Trigonal CoIr5Ni3 from first principles

This crystal was built from Ir2Ni (P-3m1) by replacing 16.7% of the Ir by Co in an ordered pattern.

Our DFT code relaxed the cell in r2SCAN, with our DFT code's soft PAW datasets, plane waves to 500 eV, Gaussian smearing of 0.1 eV. That geometry also served for PBEsol+SOC (VASP). A copy was also relaxed with PBEsol (our DFT code) and the machine-learned potential PET-OMat-S.

Computing times, on virtual CPUs of a shared AMD EPYC server
Method | k-points | One run
r2SCAN (our DFT code) | 8×8×5 | 2.3 min on 1 CPU
PBEsol (our DFT code) | 8×8×5 | 78 s on 1 CPU
PBEsol+SOC (VASP) | 8×8×5 | not given
PET-OMat-S | n/a | under 1 s on 1 CPU
PBEsol+DMFT (w2dynamics) | 8×8×6 | not given
One run is the wall time to compute the 9-atom cell from scratch, at fixed geometry with those k-points, plus any analysis of its bands, orbitals and charges, which differs between methods. DMFT's k-points and times are for primitive cells, which can have fewer atoms, and one run covers its bands and all the iterations of its loop.

r2SCAN tends to overstate a metal's moments. The density of states is a broadened average over interpolated bands, and can be 20% or more from the value at the Fermi level itself. The spins were started parallel, and another order may lie lower.

Property | r2SCAN | PBEsol | PBEsol+SOC | PET-OMat-S
Formation energy (eV/atom) | 0.057 | 0.046 | n/a | 0.034
Spin moment per atom (μB) | 0.52 | 0.20 | 0.24 | n/a
Volume per atom (Å³) | 12.86 | 12.59 | n/a | 13.06
Bulk modulus (GPa) | n/a | 304 | n/a | 253
Density of states within 0.4 eV of E_F (states/eV per atom) | 1.18 | 1.40 | 1.43 | n/a
Shear modulus (GPa) | n/a | 168 | n/a | 140
Debye temperature from elasticity (K) | n/a | 441 | n/a | 405

It has no band gap in r2SCAN, and the states at the Fermi level are mainly Ir d and Ni d. Dynamical mean-field theory (PBEsol+DMFT in w2dynamics; U = 7.3 eV and J = 0.88 eV on Co d; U = 8.5 eV and J = 0.93 eV on Ni d) describes the paramagnet at 600 K. Such results depend on U and J. The paramagnet is a Fermi liquid. It has a mass enhancement of 1.4 and no large unscreened d moment.

At 0 K, r2SCAN finds no imaginary vibration at the zone centre. In r2SCAN it is unstable against its elements.

{"space_group": "P31m (No. 157)", "abc_angstrom": [4.588, 4.588, 6.349], "angles": [90, 90, 120], "sites": [["Ni", "3c", 0, 0.6725, 0.0031], ["Co", "1a", 0, 0, 0.3249], ["Ir", "2b", 0.3333, 0.6667, 0.3245], ["Ir", "3c", 0, 0.3308, 0.6722]]}